Fe2CoPt (P-6m2)

This crystal was modelled from Fe2CoNi (P-6m2; itself made from Co by substitution) by replacing Ni by Pt.

PBEsol: plane-wave DFT (VASP), gave the structure
SevenNet-0: machine-learned potential, relaxed for itself
r2SCAN: meta-GGA DFT (VASP), at the PBEsol geometry

Computing times, on virtual CPUs of a shared server
Method | k-points | One run
PBEsol (VASP) | 18×18×5 | 3.3 min on 2 CPUs
r2SCAN (VASP) | 18×18×5 | 11 min on 4 CPUs
SevenNet-0 | n/a | under 1 s on 1 CPU
One run is the wall time to compute the 4-atom cell from scratch, at fixed geometry with those k-points, plus any analysis of its bands, orbitals and charges, which differs between methods.

The density of states is a broadened average over interpolated bands, and can be 20% or more from the value at the Fermi level itself. The Fermi velocity is from interpolated bands, which at times puts it 10 to 20% too low. The spins were started parallel, and another order may lie lower.

data_Fe2CoPt
_symmetry_space_group_name_H-M 'P-6m2'
_symmetry_Int_Tables_number 187
_cell_length_a 2.624
_cell_length_b 2.624
_cell_length_c 8.252
_cell_angle_alpha 90
_cell_angle_beta 90
_cell_angle_gamma 120
loop_
_atom_site_label
_atom_site_fract_x
_atom_site_fract_y
_atom_site_fract_z
Fe1 0 0 0.2661
Co1 0.6667 0.3333 0.5
Pt1 0.6667 0.3333 0

Property | PBEsol | SevenNet-0 | r2SCAN
Formation energy (eV/atom) | 0.066 | 0.005 | n/a
Spin moment per atom (μB) | 1.78 | n/a | 1.95
Volume per atom (Å³) | 12.30 | 13.45 | n/a
Bulk modulus (GPa) | n/a | 265 | n/a
Density of states at E_F (states/eV per atom) | 1.15 | n/a | 1.07
Mean Fermi velocity (10⁵ m/s) | 2.5 | n/a | 2.8

It has no band gap in PBEsol, and the states at the Fermi level are mainly Fe d and Co d. The force field EAM disagrees on the bulk modulus, giving 179 GPa.

At 0 K, SevenNet-0 finds no imaginary vibration in a supercell of 64 atoms. In PBEsol it is unstable against its elements.